Relaxed structures: NbCo2

In NbCo2, every Co atom was replaced by Cu, Rh, Ir or Pt. Each began in the structure of NbCo2, and the atoms and the lattice relaxed within its symmetry.

NbCo2 (Fd-3m), relaxed in r2SCAN-L (VASP):
{"group": "Fd-3m", "origin": 2, "cell": {"a": 6.698}, "sites": [["Co", "16d", 0, 0, 0.5], ["Nb", "8a", 0.125, 0.125, 0.125]]}

NbCo2 (Fd-3m), relaxed in HSE06 (our DFT code):
{"group": "Fd-3m", "origin": 2, "cell": {"a": 6.653}, "sites": [["Co", "16d", 0, 0, 0.5], ["Nb", "8a", 0.125, 0.125, 0.125]]}

NbCo2 (Fd-3m), relaxed in HSE12 (our DFT code):
{"group": "Fd-3m", "origin": 2, "cell": {"a": 6.654}, "sites": [["Co", "16d", 0, 0, 0.5], ["Nb", "8a", 0.125, 0.125, 0.125]]}

NbCo2 (Fd-3m), relaxed in vdW-DF (SIESTA):
{"group": "Fd-3m", "origin": 2, "cell": {"a": 6.804}, "sites": [["Co", "16d", 0, 0, 0.5], ["Nb", "8a", 0.125, 0.125, 0.125]]}

NbCu2 (Fd-3m), spin-polarized, relaxed in r2SCAN (our DFT code):
{"group": "Fd-3m", "origin": 2, "cell": {"a": 6.898}, "sites": [["Cu", "16d", 0, 0, 0.5], ["Nb", "8a", 0.125, 0.125, 0.125]]}

NbCu2 (Fd-3m), spin-polarized, relaxed in LDA (VASP) (doubtful):
{"group": "Fd-3m", "origin": 2, "cell": {"a": 6.792}, "sites": [["Cu", "16d", 0, 0, 0.5], ["Nb", "8a", 0.125, 0.125, 0.125]]}

NbCu2 (Fd-3m), spin-polarized, relaxed in HSE06 (our DFT code):
{"group": "Fd-3m", "origin": 2, "cell": {"a": 6.943}, "sites": [["Cu", "16d", 0, 0, 0.5], ["Nb", "8a", 0.125, 0.125, 0.125]]}

NbCu2 (Fd-3m), spin-polarized, relaxed in HSE12 (our DFT code):
{"group": "Fd-3m", "origin": 2, "cell": {"a": 6.943}, "sites": [["Cu", "16d", 0, 0, 0.5], ["Nb", "8a", 0.125, 0.125, 0.125]]}

NbRh2 (Fd-3m), unstable to distortion according to a learned potential, relaxed in PBEsol (our DFT code):
{"group": "Fd-3m", "origin": 2, "cell": {"a": 7.143}, "sites": [["Nb", "8a", 0.125, 0.125, 0.125], ["Rh", "16d", 0, 0, 0.5]]}

NbRh2 (Fd-3m), unstable to distortion according to a learned potential, relaxed in LDA (VASP):
{"group": "Fd-3m", "origin": 2, "cell": {"a": 7.106}, "sites": [["Nb", "8a", 0.125, 0.125, 0.125], ["Rh", "16d", 0, 0, 0.5]]}

NbRh2 (Fd-3m), unstable to distortion according to a learned potential, relaxed in r2SCAN-L (VASP):
{"group": "Fd-3m", "origin": 2, "cell": {"a": 7.222}, "sites": [["Nb", "8a", 0.125, 0.125, 0.125], ["Rh", "16d", 0, 0, 0.5]]}

NbRh2 (Fd-3m), unstable to distortion according to a learned potential, relaxed in HSE06 (our DFT code):
{"group": "Fd-3m", "origin": 2, "cell": {"a": 7.144}, "sites": [["Nb", "8a", 0.125, 0.125, 0.125], ["Rh", "16d", 0, 0, 0.5]]}

NbRh2 (Fd-3m), unstable to distortion according to a learned potential, relaxed in HSE12 (our DFT code):
{"group": "Fd-3m", "origin": 2, "cell": {"a": 7.132}, "sites": [["Nb", "8a", 0.125, 0.125, 0.125], ["Rh", "16d", 0, 0, 0.5]]}

NbIr2 (Fd-3m), unstable to distortion according to a learned potential, relaxed in PBEsol (our DFT code):
{"group": "Fd-3m", "origin": 2, "cell": {"a": 7.227}, "sites": [["Ir", "16d", 0, 0, 0.5], ["Nb", "8a", 0.125, 0.125, 0.125]]}

NbIr2 (Fd-3m), unstable to distortion according to a learned potential, relaxed in LDA (VASP):
{"group": "Fd-3m", "origin": 2, "cell": {"a": 7.216}, "sites": [["Ir", "16d", 0, 0, 0.5], ["Nb", "8a", 0.125, 0.125, 0.125]]}

NbIr2 (Fd-3m), unstable to distortion according to a learned potential, relaxed in r2SCAN-L (VASP):
{"group": "Fd-3m", "origin": 2, "cell": {"a": 7.3}, "sites": [["Ir", "16d", 0, 0, 0.5], ["Nb", "8a", 0.125, 0.125, 0.125]]}

NbIr2 (Fd-3m), unstable to distortion according to a learned potential, relaxed in HSE06 (our DFT code):
{"group": "Fd-3m", "origin": 2, "cell": {"a": 7.226}, "sites": [["Ir", "16d", 0, 0, 0.5], ["Nb", "8a", 0.125, 0.125, 0.125]]}

NbIr2 (Fd-3m), unstable to distortion according to a learned potential, relaxed in HSE12 (our DFT code):
{"group": "Fd-3m", "origin": 2, "cell": {"a": 7.216}, "sites": [["Ir", "16d", 0, 0, 0.5], ["Nb", "8a", 0.125, 0.125, 0.125]]}

NbPt2 (Fd-3m), unstable to distortion according to a learned potential, relaxed in PBEsol (our DFT code):
{"group": "Fd-3m", "origin": 2, "cell": {"a": 7.306}, "sites": [["Nb", "8a", 0.125, 0.125, 0.125], ["Pt", "16d", 0, 0, 0.5]]}

NbPt2 (Fd-3m), unstable to distortion according to a learned potential, relaxed in LDA (VASP):
{"group": "Fd-3m", "origin": 2, "cell": {"a": 7.283}, "sites": [["Nb", "8a", 0.125, 0.125, 0.125], ["Pt", "16d", 0, 0, 0.5]]}

NbPt2 (Fd-3m), unstable to distortion according to a learned potential, relaxed in r2SCAN-L (VASP):
{"group": "Fd-3m", "origin": 2, "cell": {"a": 7.388}, "sites": [["Nb", "8a", 0.125, 0.125, 0.125], ["Pt", "16d", 0, 0, 0.5]]}

NbPt2 (Fd-3m), unstable to distortion according to a learned potential, relaxed in HSE06 (our DFT code):
{"group": "Fd-3m", "origin": 2, "cell": {"a": 7.315}, "sites": [["Nb", "8a", 0.125, 0.125, 0.125], ["Pt", "16d", 0, 0, 0.5]]}

NbPt2 (Fd-3m), unstable to distortion according to a learned potential, relaxed in HSE12 (our DFT code):
{"group": "Fd-3m", "origin": 2, "cell": {"a": 7.305}, "sites": [["Nb", "8a", 0.125, 0.125, 0.125], ["Pt", "16d", 0, 0, 0.5]]}

NbPt2 (Fd-3m), unstable to distortion according to a learned potential, relaxed in vdW-DF (SIESTA):
{"group": "Fd-3m", "origin": 2, "cell": {"a": 7.479}, "sites": [["Nb", "8a", 0.125, 0.125, 0.125], ["Pt", "16d", 0, 0, 0.5]]}

NbRh2 (Fd-3m), held on the lattice of NbCo2, relaxed in r2SCAN (our DFT code):
{"group": "Fd-3m", "origin": 2, "cell": {"a": 6.674}, "sites": [["Nb", "8a", 0.125, 0.125, 0.125], ["Rh", "16d", 0, 0, 0.5]]}

NbRh2 (Fd-3m), held on the lattice of NbCo2, relaxed in PBEsol (our DFT code):
{"group": "Fd-3m", "origin": 2, "cell": {"a": 6.646}, "sites": [["Nb", "8a", 0.125, 0.125, 0.125], ["Rh", "16d", 0, 0, 0.5]]}

NbRh2 (Fd-3m), held on the lattice of NbCo2, relaxed in LDA (VASP):
{"group": "Fd-3m", "origin": 2, "cell": {"a": 6.605}, "sites": [["Nb", "8a", 0.125, 0.125, 0.125], ["Rh", "16d", 0, 0, 0.5]]}

NbRh2 (Fd-3m), held on the lattice of NbCo2, relaxed in r2SCAN-L (VASP):
{"group": "Fd-3m", "origin": 2, "cell": {"a": 6.697}, "sites": [["Nb", "8a", 0.125, 0.125, 0.125], ["Rh", "16d", 0, 0, 0.5]]}

NbRh2 (Fd-3m), held on the lattice of NbCo2, relaxed in HSE06 (our DFT code):
{"group": "Fd-3m", "origin": 2, "cell": {"a": 6.653}, "sites": [["Nb", "8a", 0.125, 0.125, 0.125], ["Rh", "16d", 0, 0, 0.5]]}

NbRh2 (Fd-3m), held on the lattice of NbCo2, relaxed in HSE12 (our DFT code):
{"group": "Fd-3m", "origin": 2, "cell": {"a": 6.654}, "sites": [["Nb", "8a", 0.125, 0.125, 0.125], ["Rh", "16d", 0, 0, 0.5]]}
